La4Pt2Pd2AsP3 (Imm2)

La4Pt2Pd2AsP3 was built from La2PtPdP2 (P-6m2) by replacing 25% of the P by As in an ordered pattern.

How was it computed?
The geometry is from r2SCAN (VASP, 450 eV cutoff) under symmetry constraints. Values from PBEsol (VASP) and the machine-learned potential MACE-MPA-0 follow a separate relaxation.

Computing times, on virtual CPUs of a shared Intel Xeon server
Method | k-points | One run
r2SCAN (VASP) | 8×8×8 | 21 min on 16 CPUs
PBEsol (VASP) | 8×8×8 | 3.1 min on 16 CPUs
HSE06 (VASP) | 4×4×4 | 55 min on 16 CPUs
MACE-MPA-0 | n/a | under 1 s on 1 CPU
One run is the wall time to compute the 12-atom cell from scratch, at fixed geometry with those k-points, plus any analysis of its bands, orbitals and charges, which differs between methods.

The formation energy's elemental references include orthorhombic P. The density of states is a broadened average over interpolated bands, and can be 20% or more from the value at the Fermi level itself.

Where are the atoms?
The crystal is orthorhombic (Imm2). Its primitive cell in extended XYZ format, in Å:
12
Lattice="-4.2808 0 0 0 7.43 0 2.1404 -3.715 -8.1146" pbc="T T T"
As -2.14 -1.223 -4.057
P 0 2.452 -4.057
P 0 -2.473 -8.114
P 0 4.957 0
Pd -2.14 -1.235 -8.104
Pd -2.14 6.195 -0.011
La -2.14 3.701 -6.1
La 0 0.02 -6.117
La -2.14 3.701 -2.015
La 0 0.02 -1.998
Pt 0 4.847 -4.057
Pt -2.14 1.328 -4.057

What does the calculation predict?
Formation energy (eV/atom): r2SCAN gives −1.489, PBEsol gives −1.350, MACE-MPA-0 gives −1.347
Volume per atom (Å³): r2SCAN gives 21.51, PBEsol gives 20.82, MACE-MPA-0 gives 21.74
Bulk modulus (GPa): MACE-MPA-0 gives 102
Density of states within 0.4 eV of E_F (states/eV per atom): r2SCAN gives 0.33, PBEsol gives 0.40

It has no band gap in r2SCAN.

What is known of its stability?
At 0 K, MACE-MPA-0 finds no imaginary vibration in a supercell of 24 atoms. Its r2SCAN energy of mixing from La2PtPdP2 and La2PtPdAs2 in the P-6m2 structure is +4 meV/atom.